Crystal record: Pb2FeB2O6 (P21/c)

The starting structure is that of Pb2CuB2O6 (P21/c), with Cu replaced by Fe.

VASP relaxed the atoms and the lattice in PBE+U, with PBE PAW potentials (B, O, Fe_pv, Pb_d), a 520 eV cutoff, Gaussian smearing of 0.05 eV, U = 5.3 eV on Fe d and 5×3×4 k-points along the computed cell's own vectors. r2SCAN was run once at that geometry, with no U, from the same starting spins. The spins are collinear and spin–orbit coupling is left out, so no moment has an orbital part. An atom's moment is the part within a sphere round it, so the atoms' moments needn't add up to the cell's. In a test, such moments on V to Ni lay typically 0.2 to 0.4 μB from measured ordered moments. In a test, a search of spin orders like the one below ended with antiparallel spins for three in four known antiferromagnets, and with parallel ones for seven in eight ferromagnets.

Computing times, on virtual CPUs of a shared Intel Xeon server
Method | k-points | Work | Runs | Total CPU time
PBE+U (VASP) | 5×3×4 | 1 cell of 22 atoms, relaxed | 3 | 2.3 h
r2SCAN (VASP) | 5×3×4 | 1 cell of 22 atoms, fixed geometry | 1 | 69 min
A total includes any relaxation, mostly from another method's geometry, and further runs for band edges, spin states, other properties or references, whose cells and meshes can differ.

The PBE+U formation energy is against the pure elements, each relaxed by the same method but with no U on Fe. It includes the fitted corrections of Wang et al. (2021) that the Materials Project uses: −0.687 eV for each O and −2.256 eV for each Fe. In a test on known compounds, such values lay typically 0.05 eV per atom from measured enthalpies, and over 0.18 in one case of ten. It doesn't show whether the crystal is stable against other compounds.

The crystal is monoclinic, P21/c (No. 14), with a = 5.723 Å, b = 9.193 Å, c = 6.380 Å, β = 115.5°. These and the sites are of the conventional cell, and the computed one has 22 atoms.

Element | Site | Position | Spin moment in PBE+U (μB) | Spin moment in r2SCAN (μB)
B | 4e | 0.2681, 0.7553, 0.1487 | 0.01 | 0.01
O | 4e | 0.0307, 0.6842, 0.0732 | 0.00 | 0.00
O | 4e | 0.2705, 0.9037, 0.1977 | 0.03 | 0.06
O | 4e | 0.5065, 0.1848, 0.3231 | 0.03 | 0.06
Fe | 2d | 1/2, 0, 1/2 | 3.75 | 3.66
Pb | 4e | 0.1923, 0.3828, 0.3446 | 0.00 | 0.00

Net spin moment of the 22-atom cell: PBE+U gives 8.00 μB, r2SCAN gives 8.00 μB
Formation energy: PBE+U gives −2.151 eV/atom
Volume: PBE+U gives 13.77 Å³ per atom

In PBE+U the state given has parallel spins, and a gap at the computed k-points. Its spins started with sizes of 5 μB on Fe. The crystal was first relaxed from a start with parallel spins, and one other pattern of signs was then tried at that geometry. The first state is the one given. The other had antiparallel spins that cancel, and lay within 1 meV per atom of Fe of it, above or below. So small a difference leaves the true order open. The relaxation kept the symmetry of the atoms and their starting spins. Any distortions of under 0.02 Å were then averaged out.